Crystal record: Sc2V3Rh (R-3m)

Sc2V3Rh was modelled from Hf2V3Rh (R-3m) by replacing Hf by Sc.

Our DFT code relaxed the cell in r2SCAN, with our DFT code's soft PAW datasets, plane waves to 500 eV, Gaussian smearing of 0.1 eV. A copy was also relaxed with the hybrid HSE06 (our DFT code), PBEsol (our DFT code) and the machine-learned potential SevenNet-0.

Computing times, on virtual CPUs of a shared AMD EPYC server
Method | k-points | One run
r2SCAN (our DFT code) | 8×8×8 | 33 s on 1 CPU
PBEsol (our DFT code) | 8×8×8 | 25 s on 1 CPU
r2SCAN+D3(BJ)-ATM (our DFT code) | 8×8×8 | 24 s on 1 CPU
OFR2 (VASP) | 8×8×8 | not given
HSE06 (our DFT code) | 7×7×7 | 36 s on 4 CPUs
SevenNet-0 | n/a | under 1 s on 1 CPU
PBEsol+DMFT (w2dynamics) | 10×10×10 | not given
One run is the wall time to compute the 6-atom cell from scratch, at fixed geometry with those k-points, plus any analysis of its bands, orbitals and charges, which differs between methods. DMFT's k-points and times are for primitive cells, which can have fewer atoms, and one run covers its bands and all the iterations of its loop.

HSE06 tends to make a metal's bands too wide and its moments too large, so a GGA is often nearer to measurement. The density of states is a broadened average over interpolated bands, and can be 20% or more from the value at the Fermi level itself.

The crystal is trigonal, R-3m (No. 166, hexagonal axes), with a = 5.060 Å, c = 13.263 Å. Its sites are V 9d (0, 1/2, 1/2); Rh 3a (0, 0, 0); Sc 6c (0, 0, 0.3746).

At 0 K, PBEsol finds no imaginary vibration at the zone centre, though HSE06 finds almost no stiffness against one strain.

Property | r2SCAN | HSE06 | PBEsol | SevenNet-0
Formation energy (eV/atom) | −0.197 | −0.217 | −0.188 | −0.262
Volume per atom (Å³) | 16.34 | 16.20 | 15.89 | 17.04
Bulk modulus (GPa) | 141 | n/a | 145 | 130
Density of states at E_F (states/eV per atom) | 1.48 | 1.02 | 1.58 | n/a
Shear modulus (GPa) | 22 | n/a | 26 | 28
Debye temperature from elasticity (K) | 259 | n/a | 281 | 292
Highest phonon at Γ (cm⁻¹) | n/a | 276 | 307 | 265

It has no band gap in r2SCAN, and the states at the Fermi level are mainly V d and Sc d. It has none in HSE06 either. Dynamical mean-field theory (PBEsol+DMFT in w2dynamics; U = 4.5 eV and J = 0.67 eV on Rh d; U = 4.9 eV and J = 0.64 eV on V d) describes the paramagnet at 600 K. Such results depend on U and J. The paramagnet is a Fermi liquid. It has a mass enhancement of 1.3 and no large unscreened d moment.